Trigonal In2Ga2Te3S from first principles

This crystal was modelled from InGaSe2 (R3m; itself made from InSe by substitution) by replacing Se by S, then replacing 75% of the S by Te in an ordered pattern. Its cell repeats the parent's along one axis only, so it is a superlattice, whose gap and energy can be far from those of a well-mixed alloy.

How was it computed?
PBE+D3(BJ): plane-wave DFT, gave the structure
MACE-MPA-0+D3(BJ): machine-learned potential, relaxed for itself

Computing times, on virtual CPUs of a shared Intel Xeon (Granite Rapids) server
Method | k-points | One run
PBE+D3(BJ) | 4×4×4 | 43 s on 1 CPU
r2SCAN+rVV10+SOC | 4×4×4 | 5 min on 2 CPUs
MACE-MPA-0+D3(BJ) | n/a | under 1 s on 1 CPU
One run is the wall time to compute the 8-atom cell from scratch, at fixed geometry with those k-points, plus any analysis of its bands, orbitals and charges, which differs between methods.

Spin-orbit coupling is left out of the properties listed below, though the crystal holds Te. The formation energy's elemental references include the S8 molecule. In PBE+D3(BJ), the valence edge lies off the points of symmetry and was only roughly located, which at times puts the hole mass 10% or more off.

Where are the atoms?
The crystal is trigonal (R3m). Its primitive cell in extended XYZ format, in Å:
8
Lattice="-4.1326 0 0 2.0663 -3.5789 0 2.0663 -1.193 16.2785" pbc="T T T"
Ga 0 -2.386 5.181
Ga -2.066 -1.193 13.64
Te 2.066 -3.579 9.313
Te -2.066 -1.193 1.459
Te 0 -2.386 12.392
S 2.066 -3.579 4.38
In 0 -2.386 7.817
In -2.066 -1.193 16.252

What does the calculation predict?
Property | PBE+D3(BJ) | MACE-MPA-0+D3(BJ)
Band gap (eV) | 0.44 | n/a
Formation energy (eV/atom) | −0.283 | −0.341
Volume per atom (Å³) | 30.10 | 29.41
Bulk modulus (GPa) | 27 | 25
Harmonic-mean electron mass (m_e) | 1.093 | n/a
Harmonic-mean hole mass (m_e) | 0.34 | n/a
Shear modulus (GPa) | 16 | 15

In PBE+D3(BJ) the gap is indirect; the valence edge is mainly Te p and S p; the conduction edge is mainly Te p and Ga p.

What is known of its stability?
At 0 K, PBE+D3(BJ) finds a vibration that is very soft or unstable.